Sr3CoBi2O9 (P-3m1)

This crystal was built from Ba3MnBi2O9 (P-3m1) by replacing Ba by Sr, then replacing Mn by Co.

Method
Our DFT code relaxed the cell in r2SCAN, with our DFT code's soft PAW datasets, plane waves to 500 eV, Gaussian smearing of 0.1 eV. A copy was also relaxed with the hybrid HSE06 (our DFT code) and PBEsol (our DFT code).

Computing times, on virtual CPUs of a shared AMD EPYC server
Method | k-points | One run
r2SCAN (our DFT code) | 6×6×4 | 94 s on 1 CPU
r2SCAN (VASP) | 6×6×4 | not given
PBEsol (our DFT code) | 6×6×4 | 51 s on 1 CPU
r2SCAN (our DFT code, second run) | 6×6×4 | 2 min on 2 CPUs
HSE06 (our DFT code) | 6×6×4 | 67 s on 8 CPUs
One run is the wall time to compute the 15-atom cell from scratch, at fixed geometry with those k-points, plus any analysis of its bands, orbitals and charges, which differs between methods.

A machine-learned potential finds that this structure, once disturbed, distorts and gains at least 53 meV per atom. r2SCAN tends to overstate a metal's moments. HSE06 tends to make a metal's bands too wide and its moments too large, so a GGA is often nearer to measurement. The density of states is a broadened average over interpolated bands, and can be 20% or more from the value at the Fermi level itself. The spins were started parallel, and another order may lie lower.

Structure
The crystal is trigonal (P-3m1). Its primitive cell in fractional coordinates:
a, b, c = 5.793, 5.793, 7.154 Å; α, β, γ = 90°, 90°, 120°
O 0.5 0 0
O 0 0.5 0
O 0.5 0.5 0
O 0.1567 0.8433 0.6542
O 0.8433 0.1567 0.3458
O 0.1567 0.3135 0.6542
O 0.8433 0.6865 0.3458
O 0.6865 0.8433 0.6542
O 0.3135 0.1567 0.3458
Co 0 0 0.5
Sr 0 0 0
Sr 0.3333 0.6667 0.3448
Sr 0.6667 0.3333 0.6552
Bi 0.3333 0.6667 0.8177
Bi 0.6667 0.3333 0.1823

Stability
At 0 K, PBEsol finds it unstable, with imaginary vibration at the zone centre (down to 165i cm⁻¹).

Properties
Property | r2SCAN | HSE06 | PBEsol
Formation energy (eV/atom) | −1.893 | n/a | −1.760
Spin moment per atom (μB) | 0.09 | 0.20 | 0.08
Volume per atom (Å³) | 13.86 | n/a | 13.73
Density of states within 0.4 eV of E_F (states/eV per atom) | 0.12 | 0.18 | 0.34

It has no band gap in r2SCAN, and the states at the Fermi level are mainly O p and Co d. It has none in HSE06 either. PBEsol+DMFT in the program w2dynamics has no result, as its moments came out too far above those with which the cell was relaxed.